Cubic FeCoNi2 from first principles

The starting structure is that of Ni3Fe (Fm-3m), with 1/3 of the Ni replaced by Co in one ordered arrangement.

How was it computed?
The DFT code relaxed the cell in PBE, with the DFT code's soft PAW datasets, plane waves to 420 eV, Gaussian smearing of 0.1 eV. A copy was also relaxed with the machine-learned potential PET-OMat-S and r2SCAN.

Computing times, on virtual CPUs of a shared Intel Xeon (Granite Rapids) server
Method | k-points | One run
PBE | 12×12×12 | 2.1 min on 1 CPU
r2SCAN | 12×12×12 | 2.6 min on 1 CPU
PET-OMat-S | n/a | under 1 s on 1 CPU
One run is the wall time to compute the 4-atom cell from scratch, at fixed geometry with those k-points, plus any analysis of its bands, orbitals and charges, which differs between methods.

A machine-learned potential finds that this structure, once disturbed, distorts and gains at least 65 meV per atom. The density of states is a broadened average over interpolated bands, and can be 20% or more from the value at the Fermi level itself. The Fermi velocity is from interpolated bands, which at times puts it 10 to 20% too low. Bulk FeCoNi2 was computed with parallel spins. At its relaxed geometry under PBE, one antiparallel start ends about 120 meV per magnetic atom higher, and no other order was tried.

Where are the atoms?
The crystal is cubic (F-43m). Its primitive cell in extended XYZ format, in Å:
4
Lattice="0 2.821 2.821 2.821 0 2.821 2.821 2.821 0" pbc="T T T"
Fe 0 0 0
Co 4.232 4.232 4.232
Ni 1.411 1.411 1.411
Ni 2.821 2.821 2.821

What does the calculation predict?
Property | Method and value
Formation energy (eV/atom) | PBE gives 0.029, PET-OMat-S gives 0.029, r2SCAN gives −0.030
Spin moment per atom (μB) | PBE gives 1.40, r2SCAN gives 1.53
Volume per atom (Å³) | PBE gives 11.22, PET-OMat-S gives 11.15, r2SCAN gives 11.01
Density of states at E_F (states/eV per atom) | PBE gives 1.13, r2SCAN gives 1.00
Mean Fermi velocity (10⁵ m/s) | PBE gives 2.2, r2SCAN gives 2.8

It has no band gap in PBE, and the states at the Fermi level are mainly Ni d and Co d.

What is known of its stability?
At 0 K, PET-OMat-S finds it unstable against strain. In PBE it is unstable against its elements.